Relaxed structures: Rb3BAs2

Shear strain was applied to Rb3BAs2 between [001] and [010]. The strain is the decrease of the right angle between them, in hundredths of a radian. Only the atoms relaxed in the strained cells.

Rb3BAs2 (C2/c), relaxed in r2SCAN (our DFT code):
{"group": "C2/c", "cell": {"a": 9.79, "b": 9.471, "c": 9.68, "beta": 111.18}, "sites": [["As", "8f", 0.1253, 0.2203, 0.6431], ["B", "4e", 0, 0.2167, 0.75], ["Rb", "4e", 0, 0.1495, 0.25], ["Rb", "8f", 0.2058, 0.4468, 0.9817]]}

Rb3BAs2 (C2/c), relaxed in LDA (CP2K):
{"group": "C2/c", "cell": {"a": 9.517, "b": 9.169, "c": 9.333, "beta": 110.86}, "sites": [["As", "8f", 0.1301, 0.2204, 0.6413], ["B", "4e", 0, 0.2163, 0.75], ["Rb", "4e", 0, 0.1486, 0.25], ["Rb", "8f", 0.2032, 0.4467, 0.9843]]}

Rb3BAs2 (C2/c), +1.8% shear strain between [001] and [010], relaxed in r2SCAN (our DFT code):
{"group": "P-1", "cell": {"a": 6.789, "b": 6.833, "c": 9.677, "alpha": 74.28, "beta": 75.67, "gamma": 88.07}, "sites": [["As", "2i", 0.0965, 0.6533, 0.1431], ["As", "2i", 0.3446, 0.9061, 0.3572], ["B", "2i", 0.2172, 0.7834, 0.2499], ["Rb", "2i", 0.1483, 0.8489, 0.7502], ["Rb", "2i", 0.2405, 0.3463, 0.4829], ["Rb", "2i", 0.3481, 0.2412, 0.9811]]}

Rb3BAs2 (C2/c), +1.8% shear strain between [001] and [010], relaxed in PBEsol (our DFT code):
{"group": "P-1", "cell": {"a": 6.715, "b": 6.759, "c": 9.507, "alpha": 74.39, "beta": 75.77, "gamma": 87.92}, "sites": [["As", "2i", 0.0924, 0.6507, 0.1427], ["As", "2i", 0.3472, 0.9105, 0.3577], ["B", "2i", 0.2159, 0.7849, 0.2499], ["Rb", "2i", 0.1473, 0.8498, 0.7501], ["Rb", "2i", 0.2422, 0.3495, 0.4828], ["Rb", "2i", 0.3514, 0.2429, 0.9809]]}

Rb3BAs2 (C2/c), +1.8% shear strain between [001] and [010], relaxed in LDA (CP2K):
{"group": "P-1", "cell": {"a": 6.587, "b": 6.629, "c": 9.331, "alpha": 74.45, "beta": 75.83, "gamma": 87.89}, "sites": [["As", "2i", 0.0921, 0.6482, 0.1415], ["As", "2i", 0.3491, 0.9112, 0.359], ["B", "2i", 0.2167, 0.7842, 0.2498], ["Rb", "2i", 0.1476, 0.85, 0.7501], ["Rb", "2i", 0.2426, 0.3491, 0.4854], ["Rb", "2i", 0.3508, 0.2439, 0.9834]]}

Rb3BAs2 (C2/c), +3.6% shear strain between [001] and [010], relaxed in r2SCAN (our DFT code):
{"group": "P-1", "cell": {"a": 6.767, "b": 6.855, "c": 9.678, "alpha": 73.6, "beta": 76.36, "gamma": 88.07}, "sites": [["As", "2i", 0.0981, 0.6525, 0.1431], ["As", "2i", 0.3433, 0.9072, 0.3576], ["B", "2i", 0.2175, 0.7837, 0.2498], ["Rb", "2i", 0.1472, 0.8471, 0.7503], ["Rb", "2i", 0.24, 0.3452, 0.4839], ["Rb", "2i", 0.3489, 0.2413, 0.9804]]}

Rb3BAs2 (C2/c), +3.6% shear strain between [001] and [010], relaxed in PBEsol (our DFT code):
{"group": "P-1", "cell": {"a": 6.694, "b": 6.781, "c": 9.508, "alpha": 73.7, "beta": 76.47, "gamma": 87.93}, "sites": [["As", "2i", 0.0941, 0.6499, 0.1427], ["As", "2i", 0.3459, 0.9117, 0.3581], ["B", "2i", 0.2162, 0.7852, 0.2498], ["Rb", "2i", 0.1461, 0.848, 0.7503], ["Rb", "2i", 0.2417, 0.3484, 0.4838], ["Rb", "2i", 0.3522, 0.2431, 0.98]]}

Rb3BAs2 (C2/c), +3.6% shear strain between [001] and [010], relaxed in LDA (CP2K):
{"group": "P-1", "cell": {"a": 6.566, "b": 6.651, "c": 9.332, "alpha": 73.76, "beta": 76.53, "gamma": 87.89}, "sites": [["As", "2i", 0.094, 0.647, 0.1415], ["As", "2i", 0.3474, 0.9126, 0.3593], ["B", "2i", 0.217, 0.7845, 0.2496], ["Rb", "2i", 0.1466, 0.8485, 0.7501], ["Rb", "2i", 0.2419, 0.3482, 0.4864], ["Rb", "2i", 0.3516, 0.2445, 0.9825]]}

Rb3BAs2 (C2/c), +5.4% shear strain between [001] and [010], relaxed in r2SCAN (our DFT code):
{"group": "P-1", "cell": {"a": 6.745, "b": 6.878, "c": 9.68, "alpha": 72.91, "beta": 77.06, "gamma": 88.08}, "sites": [["As", "2i", 0.1, 0.6518, 0.143], ["As", "2i", 0.3419, 0.9081, 0.3581], ["B", "2i", 0.2178, 0.7839, 0.2497], ["Rb", "2i", 0.1465, 0.8451, 0.7504], ["Rb", "2i", 0.2392, 0.344, 0.4851], ["Rb", "2i", 0.3495, 0.2413, 0.9798]]}

Rb3BAs2 (C2/c), +5.4% shear strain between [001] and [010], relaxed in PBEsol (our DFT code):
{"group": "P-1", "cell": {"a": 6.673, "b": 6.803, "c": 9.51, "alpha": 73.01, "beta": 77.16, "gamma": 87.94}, "sites": [["As", "2i", 0.0961, 0.6492, 0.1426], ["As", "2i", 0.3443, 0.9128, 0.3586], ["B", "2i", 0.2166, 0.7855, 0.2497], ["Rb", "2i", 0.1452, 0.846, 0.7504], ["Rb", "2i", 0.241, 0.3473, 0.4851], ["Rb", "2i", 0.3527, 0.2431, 0.9794]]}

Rb3BAs2 (C2/c), +5.4% shear strain between [001] and [010], relaxed in LDA (CP2K):
{"group": "P-1", "cell": {"a": 6.545, "b": 6.673, "c": 9.334, "alpha": 73.07, "beta": 77.22, "gamma": 87.9}, "sites": [["As", "2i", 0.0963, 0.6461, 0.1414], ["As", "2i", 0.3457, 0.9138, 0.3599], ["B", "2i", 0.2175, 0.7848, 0.2495], ["Rb", "2i", 0.1461, 0.8467, 0.7502], ["Rb", "2i", 0.2409, 0.3469, 0.4877], ["Rb", "2i", 0.3521, 0.2448, 0.9819]]}
